Relaxed structures: Ru5Rh

One point defect at a time was put into Ru5Rh: Ru vacancy (site 3 of 5); Ru vacancy (site 5 of 5); Rh vacancy. The perfect cell has 36 atoms. Its lattice was held, and the atoms relaxed.

A neutral Ru vacancy (site 3 of 5) in Ru5Rh (C2/m), 36-atom cell, relaxed in r2SCAN:
35
Lattice="4.8698 4.0531 -0.0019 -4.8698 4.0531 0.0019 -2.9692 0 12.3332" pbc="T T T"
Ru -3.166 2.703 0.882
Ru 1.716 4.053 0.909
Ru -3.166 5.403 0.882
Rh -0.548 2.71 1.239
Rh 4.301 4.053 1.21
Rh -0.548 5.397 1.239
Ru -2.085 1.323 2.915
Ru -2.085 6.783 2.915
Ru -2.077 4.053 2.955
Ru 0.561 1.332 3.264
Ru 0.561 6.774 3.264
Ru -0.905 2.731 4.935
Ru -0.905 5.376 4.935
Ru -5.803 4.053 4.979
Ru 1.696 2.7 5.297
Ru -3.152 4.053 5.297
Ru 1.696 5.406 5.297
Ru -4.662 2.706 7.03
Ru 0.201 4.053 7.013
Ru -4.662 5.4 7.03
Ru -2.053 2.684 7.323
Ru -2.053 5.422 7.323
Ru 2.843 4.053 7.357
Ru -3.519 4.053 9.048
Ru -3.54 1.351 9.058
Ru -3.54 6.755 9.058
Ru -0.896 1.356 9.415
Ru -0.877 4.053 9.416
Ru -0.896 6.751 9.415
Rh -2.422 2.703 11.132
Rh -7.288 4.053 11.126
Rh -2.422 5.403 11.132
Ru 0.184 2.698 11.48
Ru -4.688 4.053 11.474
Ru 0.184 5.408 11.48

A neutral Ru vacancy (site 3 of 5) in Ru5Rh (C2/m), 36-atom cell, relaxed in PBEsol:
35
Lattice="4.8508 4.034 -0.0046 -4.8508 4.034 0.0046 -2.9645 0 12.2786" pbc="T T T"
Ru -3.157 2.69 0.879
Ru 1.704 4.034 0.902
Ru -3.157 5.378 0.879
Rh -0.549 2.696 1.231
Rh 4.281 4.034 1.202
Rh -0.549 5.372 1.231
Ru -2.076 1.318 2.903
Ru -2.068 4.034 2.939
Ru -2.076 6.75 2.903
Ru 0.558 1.328 3.247
Ru 0.558 6.74 3.247
Ru -0.907 2.715 4.914
Ru -0.907 5.353 4.914
Ru -5.783 4.034 4.957
Ru 1.686 2.688 5.271
Ru -3.144 4.034 5.274
Ru 1.686 5.38 5.271
Ru -4.648 2.692 6.999
Ru 0.198 4.034 6.981
Ru -4.648 5.376 6.999
Ru -2.048 2.673 7.294
Ru 2.827 4.034 7.322
Ru -2.048 5.395 7.294
Ru -3.531 1.345 9.021
Ru -3.512 4.034 9.012
Ru -3.531 6.723 9.021
Ru -0.899 1.349 9.372
Ru -0.882 4.034 9.373
Ru -0.899 6.719 9.372
Rh -2.415 2.69 11.083
Rh -7.264 4.034 11.08
Rh -2.415 5.378 11.083
Ru 0.182 2.685 11.429
Ru -4.671 4.034 11.426
Ru 0.182 5.383 11.429

A neutral Ru vacancy (site 5 of 5) in Ru5Rh (C2/m), 36-atom cell, relaxed in r2SCAN:
35
Lattice="4.8698 4.0531 -0.0019 -4.8698 4.0531 0.0019 -2.9692 0 12.3332" pbc="T T T"
Ru -3.168 2.708 0.879
Ru 1.702 4.053 0.867
Ru -3.168 5.398 0.879
Rh -0.557 2.692 1.234
Rh 4.3 4.053 1.211
Rh -0.557 5.414 1.234
Ru -2.091 1.355 2.932
Ru -2.091 6.752 2.932
Ru -2.061 4.053 2.964
Ru 0.579 1.331 3.303
Ru 0.553 4.053 3.277
Ru 0.579 6.775 3.303
Ru -0.932 2.715 4.953
Ru -5.791 4.053 5.011
Ru -0.932 5.391 4.953
Ru 1.688 2.719 5.303
Ru 1.688 5.387 5.303
Ru -4.655 2.727 7.002
Ru 0.197 4.053 7.028
Ru -4.655 5.379 7.002
Ru -2.044 2.704 7.346
Ru -2.044 5.403 7.346
Ru 2.848 4.053 7.352
Ru -3.544 4.053 9.048
Ru -3.531 1.35 9.054
Ru -3.531 6.756 9.054
Ru -0.9 1.374 9.377
Ru -0.874 4.053 9.41
Ru -0.9 6.732 9.377
Rh -2.413 2.7 11.123
Rh -7.265 4.053 11.108
Rh -2.413 5.406 11.123
Ru 0.19 2.699 11.463
Ru -4.669 4.053 11.477
Ru 0.19 5.407 11.463

A neutral Ru vacancy (site 5 of 5) in Ru5Rh (C2/m), 36-atom cell, relaxed in PBEsol:
35
Lattice="4.8508 4.034 -0.0046 -4.8508 4.034 0.0046 -2.9645 0 12.2786" pbc="T T T"
Ru -3.159 2.694 0.876
Ru 1.693 4.034 0.861
Ru -3.159 5.374 0.876
Rh -0.557 2.68 1.226
Rh 4.282 4.034 1.203
Rh -0.557 5.388 1.226
Ru -2.081 1.348 2.919
Ru -2.055 4.034 2.949
Ru -2.081 6.72 2.919
Ru 0.574 1.327 3.285
Ru 0.549 4.034 3.26
Ru 0.574 6.741 3.285
Ru -0.932 2.702 4.933
Ru -0.932 5.366 4.933
Ru -5.773 4.034 4.987
Ru 1.678 2.705 5.278
Ru 1.678 5.363 5.278
Ru -4.641 2.712 6.972
Ru 0.193 4.034 6.994
Ru -4.641 5.356 6.972
Ru -2.04 2.691 7.314
Ru 2.832 4.034 7.316
Ru -2.04 5.377 7.314
Ru -3.523 1.344 9.016
Ru -3.533 4.034 9.01
Ru -3.523 6.724 9.016
Ru -0.903 1.365 9.338
Ru -0.903 6.703 9.338
Ru -0.88 4.034 9.368
Rh -2.408 2.687 11.075
Rh -7.242 4.034 11.064
Rh -2.408 5.381 11.075
Ru 0.187 2.686 11.412
Ru -4.654 4.034 11.427
Ru 0.187 5.382 11.412

A neutral Rh vacancy in Ru5Rh (C2/m), 36-atom cell, relaxed in r2SCAN:
35
Lattice="4.8698 4.0531 -0.0019 -4.8698 4.0531 0.0019 -2.9692 0 12.3332" pbc="T T T"
Ru -3.172 2.72 0.858
Ru 1.729 4.053 0.889
Ru -3.172 5.386 0.858
Rh -0.562 2.691 1.211
Rh -0.562 5.416 1.211
Ru -2.058 1.324 2.883
Ru -2.074 4.053 2.914
Ru -2.058 6.782 2.883
Ru 0.587 4.053 3.25
Ru 0.562 1.344 3.258
Ru 0.562 6.762 3.258
Ru -0.92 2.707 4.966
Ru -5.796 4.053 4.957
Ru -0.92 5.4 4.966
Ru 1.694 2.687 5.274
Ru -3.159 4.053 5.299
Ru 1.694 5.42 5.274
Ru -4.668 2.702 7.033
Ru 0.219 4.053 7.015
Ru -4.668 5.404 7.033
Ru -2.043 2.699 7.363
Ru 2.832 4.053 7.357
Ru -2.043 5.407 7.363
Ru -3.54 1.344 9.068
Ru -3.543 4.053 9.067
Ru -3.54 6.762 9.068
Ru -0.886 1.364 9.434
Ru -0.906 4.053 9.418
Ru -0.886 6.743 9.434
Rh -2.426 2.699 11.138
Rh -2.426 5.408 11.138
Rh -7.294 4.053 11.178
Ru 0.195 2.71 11.494
Ru -4.699 4.053 11.483
Ru 0.195 5.396 11.494

A neutral Rh vacancy in Ru5Rh (C2/m), 36-atom cell, relaxed in PBEsol:
35
Lattice="4.8508 4.034 -0.0046 -4.8508 4.034 0.0046 -2.9645 0 12.2786" pbc="T T T"
Ru -3.164 2.706 0.855
Ru 1.718 4.034 0.881
Ru -3.164 5.362 0.855
Rh -0.562 2.68 1.204
Rh -0.562 5.388 1.204
Ru -2.051 1.32 2.871
Ru -2.067 4.034 2.901
Ru -2.051 6.748 2.871
Ru 0.558 1.338 3.24
Ru 0.582 4.034 3.233
Ru 0.558 6.73 3.24
Ru -0.92 2.693 4.943
Ru -5.776 4.034 4.938
Ru -0.92 5.375 4.943
Ru 1.684 2.675 5.251
Ru -3.152 4.034 5.277
Ru 1.684 5.393 5.251
Ru -4.654 2.69 7.003
Ru 0.213 4.034 6.983
Ru -4.654 5.378 7.003
Ru -2.039 2.687 7.331
Ru 2.817 4.034 7.322
Ru -2.039 5.381 7.331
Ru -3.531 1.339 9.031
Ru -3.533 4.034 9.029
Ru -3.531 6.729 9.031
Ru -0.89 1.356 9.391
Ru -0.908 4.034 9.376
Ru -0.89 6.712 9.391
Rh -2.42 2.686 11.089
Rh -7.269 4.034 11.129
Rh -2.42 5.382 11.089
Ru 0.191 2.697 11.443
Ru -4.683 4.034 11.434
Ru 0.191 5.371 11.443
